Relaxed structures: InGaAl3Sb5

In InGaAl3Sb5, every Ga atom was replaced by B, Sc or Tl. Each began in the structure of InGaAl3Sb5, and the atoms and the lattice relaxed within its symmetry.

InGaAl3Sb5 (Imm2), relaxed in LDA (CP2K):
{"group": "Imm2", "cell": {"a": 4.361, "b": 4.362, "c": 30.77}, "sites": [["Al", "2a", 0, 0, 0.2016], ["Al", "2a", 0, 0, 0.3962], ["Al", "2a", 0, 0, 0.6035], ["Ga", "2a", 0, 0, 0.7989], ["In", "2a", 0, 0, 0.9999], ["Sb", "2b", 0, 0.5, 0.0551], ["Sb", "2b", 0, 0.5, 0.2504], ["Sb", "2b", 0, 0.5, 0.4446], ["Sb", "2b", 0, 0.5, 0.6525], ["Sb", "2b", 0, 0.5, 0.8474]]}

InBAl3Sb5 (Imm2), relaxed in PBEsol (our DFT code):
{"group": "Imm2", "cell": {"a": 4.246, "b": 4.249, "c": 30.727}, "sites": [["Al", "2a", 0, 0, 0.2084], ["Al", "2a", 0, 0, 0.3894], ["Al", "2a", 0, 0, 0.6059], ["B", "2a", 0, 0, 0.7988], ["In", "2a", 0, 0, 0.9976], ["Sb", "2b", 0, 0.5, 0.0552], ["Sb", "2b", 0, 0.5, 0.2599], ["Sb", "2b", 0, 0.5, 0.4399], ["Sb", "2b", 0, 0.5, 0.6572], ["Sb", "2b", 0, 0.5, 0.8377]]}

InBAl3Sb5 (Imm2), relaxed in r2SCAN+SOC (our DFT code):
{"group": "Imm2", "cell": {"a": 4.269, "b": 4.269, "c": 30.864}, "sites": [["Al", "2b", 0, 0.5, 0.2079], ["Al", "2b", 0, 0.5, 0.3898], ["Al", "2b", 0, 0.5, 0.6058], ["B", "2b", 0, 0.5, 0.7988], ["In", "2b", 0, 0.5, 0.9977], ["Sb", "2a", 0, 0, 0.0553], ["Sb", "2a", 0, 0, 0.2592], ["Sb", "2a", 0, 0, 0.4401], ["Sb", "2a", 0, 0, 0.6569], ["Sb", "2a", 0, 0, 0.8384]]}

InScAl3Sb5 (Imm2), relaxed in PBEsol (our DFT code):
{"group": "Imm2", "cell": {"a": 4.431, "b": 4.432, "c": 31.911}, "sites": [["Al", "2b", 0, 0.5, 0.3983], ["Al", "2b", 0, 0.5, 0.5987], ["Al", "2b", 0, 0.5, 0.8035], ["In", "2b", 0, 0.5, 0.9984], ["Sb", "2a", 0, 0, 0.0517], ["Sb", "2a", 0, 0, 0.2561], ["Sb", "2a", 0, 0, 0.4451], ["Sb", "2a", 0, 0, 0.6461], ["Sb", "2a", 0, 0, 0.851], ["Sc", "2b", 0, 0.5, 0.2011]]}

InScAl3Sb5 (Imm2), relaxed in r2SCAN+SOC (our DFT code):
{"group": "Imm2", "cell": {"a": 4.452, "b": 4.453, "c": 32.074}, "sites": [["Al", "2b", 0, 0.5, 0.3983], ["Al", "2b", 0, 0.5, 0.5985], ["Al", "2b", 0, 0.5, 0.8037], ["In", "2b", 0, 0.5, 0.9984], ["Sb", "2a", 0, 0, 0.0517], ["Sb", "2a", 0, 0, 0.2564], ["Sb", "2a", 0, 0, 0.445], ["Sb", "2a", 0, 0, 0.6458], ["Sb", "2a", 0, 0, 0.8511], ["Sc", "2b", 0, 0.5, 0.2011]]}

InTlAl3Sb5 (Imm2), relaxed in PBEsol (our DFT code):
{"group": "Imm2", "cell": {"a": 4.472, "b": 4.472, "c": 31.555}, "sites": [["Al", "2b", 0, 0.5, 0.1967], ["Al", "2b", 0, 0.5, 0.4011], ["Al", "2b", 0, 0.5, 0.6018], ["In", "2b", 0, 0.5, 0.0015], ["Sb", "2a", 0, 0, 0.055], ["Sb", "2a", 0, 0, 0.2434], ["Sb", "2a", 0, 0, 0.448], ["Sb", "2a", 0, 0, 0.6492], ["Sb", "2a", 0, 0, 0.8544], ["Tl", "2b", 0, 0.5, 0.7989]]}

InTlAl3Sb5 (Imm2), relaxed in r2SCAN+SOC (our DFT code):
{"group": "Imm2", "cell": {"a": 4.483, "b": 4.484, "c": 31.724}, "sites": [["Al", "2a", 0, 0, 0.1969], ["Al", "2a", 0, 0, 0.4008], ["Al", "2a", 0, 0, 0.6019], ["In", "2a", 0, 0, 0.0015], ["Sb", "2b", 0, 0.5, 0.0551], ["Sb", "2b", 0, 0.5, 0.2435], ["Sb", "2b", 0, 0.5, 0.4478], ["Sb", "2b", 0, 0.5, 0.6494], ["Sb", "2b", 0, 0.5, 0.8542], ["Tl", "2a", 0, 0, 0.7989]]}

InTlAl3Sb5 (Imm2), relaxed in LDA (CP2K):
{"group": "Imm2", "cell": {"a": 4.432, "b": 4.432, "c": 31.288}, "sites": [["Al", "2b", 0, 0.5, 0.1968], ["Al", "2b", 0, 0.5, 0.4011], ["Al", "2b", 0, 0.5, 0.6018], ["In", "2b", 0, 0.5, 0.0015], ["Sb", "2a", 0, 0, 0.055], ["Sb", "2a", 0, 0, 0.2433], ["Sb", "2a", 0, 0, 0.448], ["Sb", "2a", 0, 0, 0.6492], ["Sb", "2a", 0, 0, 0.8545], ["Tl", "2b", 0, 0.5, 0.7989]]}
